Relaxed structures: CoRu

The outermost plane of Ru on both faces of a (001) film of CoRu was replaced by Al or Mn. The film has 12 atoms in its cell. They relaxed, at the in-plane lattice that an earlier step gave it.

A (001) film of CoRu, about 12 Å thick, spin-polarized, relaxed in PBEsol:
12
Lattice="4.8393 -0.0004 0 -0.6751 2.4659 0 0 0 22.7805" pbc="T T F"
Co 2.633 1.384 6.445
Ru 0.195 2.041 6.619
Ru 3.943 0.417 8.435
Co 1.506 1.075 8.453
Co 2.685 1.398 10.419
Ru 0.21 2.045 10.41
Ru 3.954 0.42 12.371
Co 1.479 1.068 12.361
Co 2.658 1.391 14.328
Ru 0.221 2.049 14.346
Ru 3.969 0.424 16.161
Co 1.531 1.082 16.335

A (001) film of CoRu, about 12 Å thick, with Al for the outermost Ru, spin-polarized, relaxed in PBEsol:
12
Lattice="4.8393 -0.0004 0 -0.6751 2.4659 0 0 0 22.8902" pbc="T T F"
Co 2.691 1.399 6.516
Al 0.26 2.059 6.627
Ru 3.963 0.422 8.511
Co 1.544 1.085 8.523
Ru 0.24 2.054 10.418
Co 2.719 1.407 10.49
Co 1.445 1.058 12.4
Ru 3.924 0.412 12.472
Co 2.62 1.38 14.367
Ru 0.201 2.043 14.38
Al 3.904 0.406 16.263
Co 1.473 1.066 16.375

A (001) film of CoRu, about 12 Å thick, with Mn for the outermost Ru, spin-polarized, relaxed in PBEsol:
12
Lattice="4.8393 -0.0004 0 -0.6751 2.4659 0 0 0 22.8902" pbc="T T F"
Co 2.725 1.409 6.519
Mn 0.288 2.067 6.696
Ru 3.957 0.421 8.52
Co 1.52 1.079 8.515
Ru 0.227 2.05 10.439
Co 2.698 1.401 10.483
Co 1.466 1.064 12.407
Ru 3.937 0.415 12.451
Co 2.644 1.387 14.375
Ru 0.207 2.045 14.37
Mn 3.876 0.399 16.194
Co 1.44 1.057 16.371
